Relaxed structures: TaNbC2

Films of TaNbC2 with (11-20) faces were cut to different thicknesses. Each has the bulk's composition, and bare surfaces. The in-plane lattice was held at the bulk's, and all atoms relaxed.

The (11-20) surface of TaNbC2 (P-6m2), 4.6 Å film, relaxed in PBE (GPAW):
12
Lattice="5.753 0 0 0 5.2843 0 0 0 16.0539" pbc="T T F"
Ta 0 2.49 6.638
Nb 2.876 2.483 6.616
C 1.444 1.019 6.722
C 4.309 1.019 6.722
Ta 0 0.029 8.027
Nb 2.876 0.027 8.027
C 1.433 3.53 8.027
C 4.32 3.53 8.027
C 1.444 1.019 9.332
C 4.309 1.019 9.332
Ta 0 2.49 9.416
Nb 2.876 2.483 9.438

The (11-20) surface of TaNbC2 (P-6m2), 6.1 Å film, relaxed in PBE (GPAW):
16
Lattice="5.753 0 0 0 5.2843 0 0 0 17.5808" pbc="T T F"
Ta 0 2.488 6.647
Nb 2.876 2.459 6.565
C 1.448 1.032 6.804
C 4.305 1.032 6.804
Ta 0 0.01 8.038
C 1.443 3.528 7.956
C 4.31 3.528 7.956
Nb 2.876 0.015 8.06
Ta 0 2.652 9.542
Nb 2.876 2.657 9.521
C 1.443 0.886 9.625
C 4.31 0.886 9.625
C 1.448 3.674 10.777
C 4.305 3.674 10.777
Ta 0 5.131 10.934
Nb 2.876 5.101 11.015

The (11-20) surface of TaNbC2 (P-6m2), 7.6 Å film, relaxed in PBE (GPAW):
20
Lattice="5.753 0 0 0 5.2843 0 0 0 19.1078" pbc="T T F"
Nb 2.876 2.453 6.564
C 1.447 1.018 6.746
C 4.306 1.018 6.746
Ta 0 2.486 6.666
Ta 0 0.036 8.033
Nb 2.876 0.025 8.018
C 1.445 3.527 7.968
C 4.308 3.527 7.968
C 1.444 0.884 9.554
C 4.309 0.884 9.554
Ta 0 2.636 9.554
Nb 2.876 2.642 9.554
Ta 0 0.036 11.075
Nb 2.876 0.025 11.09
C 1.445 3.527 11.139
C 4.308 3.527 11.139
C 1.447 1.018 12.362
C 4.306 1.018 12.362
Ta 0 2.486 12.442
Nb 2.876 2.453 12.544

The (11-20) surface of TaNbC2 (P-6m2), 9.2 Å film, relaxed in PBE (GPAW):
24
Lattice="5.753 0 0 0 5.2843 0 0 0 20.6347" pbc="T T F"
Nb 2.876 2.437 6.559
C 1.445 1.011 6.74
C 4.308 1.011 6.74
Ta 0 2.479 6.663
Ta 0 0.033 8.041
Nb 2.876 0.029 8.028
C 1.444 3.534 7.962
C 4.309 3.534 7.962
Ta 0 2.644 9.539
Nb 2.876 2.653 9.509
C 1.442 0.885 9.57
C 4.311 0.885 9.57
Ta 0 0.002 11.095
Nb 2.876 0.011 11.125
C 1.442 3.528 11.065
C 4.311 3.528 11.065
Ta 0 2.675 12.594
Nb 2.876 2.672 12.607
C 1.444 0.892 12.672
C 4.309 0.892 12.672
C 1.445 3.654 13.894
C 4.308 3.654 13.894
Ta 0 5.121 13.972
Nb 2.876 5.08 14.076
